Relaxed structures: CuBiF4

Hydrostatic pressure was applied to CuBiF4. The atoms and the lattice relaxed at each pressure.

CuBiF4 (R-3m), unstable to distortion according to a learned potential, relaxed in LAK (VASP):
{"group": "R-3m", "cell": {"a": 4.089, "c": 17.932}, "sites": [["Bi", "3b", 0, 0, 0.5], ["Cu", "3a", 0, 0, 0], ["F", "6c", 0, 0, 0.1327], ["F", "6c", 0, 0, 0.3741]]}

CuBiF4 (R-3m), at 2.5 GPa, relaxed in r2SCAN (VASP):
{"group": "R-3m", "cell": {"a": 4.029, "c": 17.414}, "sites": [["Bi", "3b", 0, 0, 0.5], ["Cu", "3a", 0, 0, 0], ["F", "6c", 0, 0, 0.1315], ["F", "6c", 0, 0, 0.3721]]}

CuBiF4 (R-3m), at 2.5 GPa, relaxed in PBE (Quantum ESPRESSO):
{"group": "R-3m", "cell": {"a": 4.071, "c": 17.911}, "sites": [["Bi", "3b", 0, 0, 0.5], ["Cu", "3a", 0, 0, 0], ["F", "6c", 0, 0, 0.1323], ["F", "6c", 0, 0, 0.3747]]}

CuBiF4 (R-3m), at 5 GPa, relaxed in r2SCAN (VASP):
{"group": "R-3m", "cell": {"a": 4.011, "c": 17.095}, "sites": [["Bi", "3b", 0, 0, 0.5], ["Cu", "3a", 0, 0, 0], ["F", "6c", 0, 0, 0.1312], ["F", "6c", 0, 0, 0.3702]]}

CuBiF4 (R-3m), at 5 GPa, relaxed in PBE (Quantum ESPRESSO):
{"group": "R-3m", "cell": {"a": 4.046, "c": 17.533}, "sites": [["Bi", "3b", 0, 0, 0.5], ["Cu", "3a", 0, 0, 0], ["F", "6c", 0, 0, 0.1314], ["F", "6c", 0, 0, 0.3726]]}

CuBiF4 (R-3m), at 7.5 GPa, relaxed in r2SCAN (VASP):
{"group": "R-3m", "cell": {"a": 3.998, "c": 16.778}, "sites": [["Bi", "3b", 0, 0, 0.5], ["Cu", "3a", 0, 0, 0], ["F", "6c", 0, 0, 0.1314], ["F", "6c", 0, 0, 0.3683]]}

CuBiF4 (R-3m), at 7.5 GPa, relaxed in PBE (Quantum ESPRESSO):
{"group": "R-3m", "cell": {"a": 4.025, "c": 17.186}, "sites": [["Bi", "3b", 0, 0, 0.5], ["Cu", "3a", 0, 0, 0], ["F", "6c", 0, 0, 0.131], ["F", "6c", 0, 0, 0.3706]]}

CuBiF4 (R-3m), at 10 GPa, relaxed in r2SCAN (VASP):
{"group": "R-3m", "cell": {"a": 3.995, "c": 16.414}, "sites": [["Bi", "3b", 0, 0, 0.5], ["Cu", "3a", 0, 0, 0], ["F", "6c", 0, 0, 0.1323], ["F", "6c", 0, 0, 0.3658]]}

CuBiF4 (R-3m), at 10 GPa, relaxed in PBE (Quantum ESPRESSO):
{"group": "R-3m", "cell": {"a": 4.012, "c": 16.878}, "sites": [["Bi", "3b", 0, 0, 0.5], ["Cu", "3a", 0, 0, 0], ["F", "6c", 0, 0, 0.1312], ["F", "6c", 0, 0, 0.3687]]}

CuBiF4 (R-3m), at 10 GPa, relaxed in LAK (VASP):
{"group": "R-3m", "cell": {"a": 4.035, "c": 16.52}, "sites": [["Bi", "3b", 0, 0, 0.5], ["Cu", "3a", 0, 0, 0], ["F", "6c", 0, 0, 0.1329], ["F", "6c", 0, 0, 0.3656]]}
